Relaxed structures: Ga4Al2P5As

Hydrostatic pressure was applied to Ga4Al2P5As. The atoms and the lattice relaxed at each pressure.

Ga4Al2P5As (Pmm2), at 1 GPa, relaxed in PBEsol:
{"group": "Pmm2", "cell": {"a": 3.864, "b": 3.865, "c": 16.38}, "sites": [["Al", "1a", 0, 0, 0.3386], ["Al", "1a", 0, 0, 0.9966], ["As", "1c", 0.5, 0, 0.2499], ["Ga", "1a", 0, 0, 0.6678], ["Ga", "1d", 0.5, 0.5, 0.1615], ["Ga", "1d", 0.5, 0.5, 0.5038], ["Ga", "1d", 0.5, 0.5, 0.8318], ["P", "1b", 0, 0.5, 0.0792], ["P", "1b", 0, 0.5, 0.4213], ["P", "1b", 0, 0.5, 0.7497], ["P", "1c", 0.5, 0, 0.5858], ["P", "1c", 0.5, 0, 0.9141]]}

Ga4Al2P5As (Pmm2), at 2 GPa, relaxed in PBEsol:
{"group": "Pmm2", "cell": {"a": 3.85, "b": 3.85, "c": 16.319}, "sites": [["Al", "1a", 0, 0, 0.3386], ["Al", "1a", 0, 0, 0.9966], ["As", "1c", 0.5, 0, 0.2499], ["Ga", "1a", 0, 0, 0.6678], ["Ga", "1d", 0.5, 0.5, 0.1615], ["Ga", "1d", 0.5, 0.5, 0.5038], ["Ga", "1d", 0.5, 0.5, 0.8318], ["P", "1b", 0, 0.5, 0.0792], ["P", "1b", 0, 0.5, 0.4213], ["P", "1b", 0, 0.5, 0.7497], ["P", "1c", 0.5, 0, 0.5858], ["P", "1c", 0.5, 0, 0.9141]]}

Ga4Al2P5As (Pmm2), at 3 GPa, relaxed in PBEsol:
{"group": "Pmm2", "cell": {"a": 3.836, "b": 3.837, "c": 16.26}, "sites": [["Al", "1a", 0, 0, 0.3386], ["Al", "1a", 0, 0, 0.9966], ["As", "1c", 0.5, 0, 0.2499], ["Ga", "1a", 0, 0, 0.6678], ["Ga", "1d", 0.5, 0.5, 0.1615], ["Ga", "1d", 0.5, 0.5, 0.5038], ["Ga", "1d", 0.5, 0.5, 0.8317], ["P", "1b", 0, 0.5, 0.0792], ["P", "1b", 0, 0.5, 0.4213], ["P", "1b", 0, 0.5, 0.7497], ["P", "1c", 0.5, 0, 0.5858], ["P", "1c", 0.5, 0, 0.914]]}
